Hf2TaS3Te3 (P3m1)

Hf2TaS3Te3 was modelled from Hf2NbS3Te3 (P3m1; itself made from HfS2 by substitution) by replacing Nb by Ta.

The geometry is from rVV10 (our DFT code, 420 eV cutoff) under symmetry constraints. Single-point runs followed with the hybrid HSE06 (VASP). Values from r2SCAN+rVV10 (our DFT code) follow a separate relaxation.

Computing times, on virtual CPUs of a shared AMD EPYC server
Method | k-points | One run
rVV10 (our DFT code) | 9×9×2 | 60 s on 1 CPU
r2SCAN+rVV10 (our DFT code) | 9×9×2 | 53 s on 1 CPU
HSE06 (VASP) | 8×8×2 | not given
One run is the wall time to compute the 9-atom cell from scratch, at fixed geometry with those k-points, plus any analysis of its bands, orbitals and charges, which differs between methods. HSE06 (VASP) takes its exact exchange from every second k-point along each axis.

The formation energy's elemental references include the S8 molecule. HSE06 tends to make a metal's bands too wide and its moments too large, so a GGA is often nearer to measurement. The density of states is a broadened average over interpolated bands, and can be 20% or more from the value at the Fermi level itself. The geometry comes from the rVV10 functional, which tends to make lattice constants too large, by up to about 3%.

data_Hf2TaS3Te3
_symmetry_space_group_name_H-M 'P3m1'
_symmetry_Int_Tables_number 156
_cell_length_a 3.726
_cell_length_b 3.726
_cell_length_c 19.199
_cell_angle_alpha 90
_cell_angle_beta 90
_cell_angle_gamma 120
loop_
_atom_site_label
_atom_site_fract_x
_atom_site_fract_y
_atom_site_fract_z
S1 0.3333 0.6667 0.078
S2 0.3333 0.6667 0.4091
S3 0.6667 0.3333 0.9282
Ta1 0 0 0.3395
Te1 0.6667 0.3333 0.2412
Te2 0.6667 0.3333 0.5677
Te3 0.3333 0.6667 0.7663
Hf1 0 0 0.0029
Hf2 0 0 0.6671

Method | Formation energy (eV/atom) | Volume per atom (Å³) | Bulk modulus (GPa) | Density of states at E_F (states/eV per atom)
rVV10 | −0.995 | 25.65 | 35 | 0.51
HSE06 | n/a | n/a | n/a | 0.29
r2SCAN+rVV10 | −1.166 | 25.12 | 33 | 0.43

It has no band gap in rVV10, and the states at the Fermi level are mainly Ta d and Hf d. It has none in HSE06 either.

At 0 K, rVV10 finds no imaginary vibration at the zone centre.